Crystal record: ScCr5 (C2/m)

ScCr5 was derived from ScMo5 (C2/m) by replacing Mo by Cr.

The DFT code relaxed the cell in r2SCAN, with the DFT code's soft PAW datasets, plane waves to 500 eV, Gaussian smearing of 0.1 eV. A copy was also relaxed with the hybrid HSE06, PBEsol and the machine-learned potential MACE-MPA-0.

Computing times, on virtual CPUs of a shared AMD EPYC server
Method | k-points | One run
r2SCAN | 12×12×6 | 80 s on 1 CPU
PBEsol | 12×12×6 | 45 s on 1 CPU
r2SCAN (second run) | 12×12×6 | 53 s on 2 CPUs
HSE06 | 10×10×5 | 63 s on 4 CPUs
HISS | 10×10×5 | 70 s on 4 CPUs
MACE-MPA-0 | n/a | under 1 s on 1 CPU
One run is the wall time to compute the 6-atom cell from scratch, at fixed geometry with those k-points, plus any analysis of its bands, orbitals and charges, which differs between methods.

The properties listed below are for a state with no moment on Cr. HSE06 tends to make a metal's bands too wide and its moments too large, so a GGA is often nearer to measurement. The density of states is a broadened average over interpolated bands, and can be 20% or more from the value at the Fermi level itself.

The crystal is monoclinic (C2/m). Its primitive cell in POSCAR format:
ScCr5
1.0
4.7159 -1.4508 -0.0077
4.7159 1.4508 -0.0077
-1.8916 0 5.5689
Sc Cr
1 5
Direct
0 0 0
0 0 0.5
0.3248 0.3248 0.1772
0.6752 0.6752 0.8228
0.3205 0.3205 0.6469
0.6795 0.6795 0.3531

Property | Method and value
Formation energy (eV/atom) | r2SCAN gives 0.481, HSE06 gives 1.168, PBEsol gives 0.227, MACE-MPA-0 gives 0.233
Volume per atom (Å³) | r2SCAN gives 12.69, HSE06 gives 12.53, PBEsol gives 12.41, MACE-MPA-0 gives 13.13
Bulk modulus (GPa) | r2SCAN gives 193, PBEsol gives 199, MACE-MPA-0 gives 154
Density of states at E_F (states/eV per atom) | r2SCAN gives 0.84, HSE06 gives 0.63, PBEsol gives 0.86
Shear modulus (GPa) | r2SCAN gives 71, PBEsol gives 75, MACE-MPA-0 gives 61
Debye temperature from elasticity (K) | r2SCAN gives 468, PBEsol gives 480, MACE-MPA-0 gives 435
Highest phonon at Γ (cm⁻¹) | PBEsol gives 355, MACE-MPA-0 gives 253

It has no band gap in r2SCAN, and the states at the Fermi level are mainly Cr d. It has none in HSE06 or HISS either.

At 0 K, PBEsol finds no imaginary vibration at the zone centre. In r2SCAN it is unstable against its elements.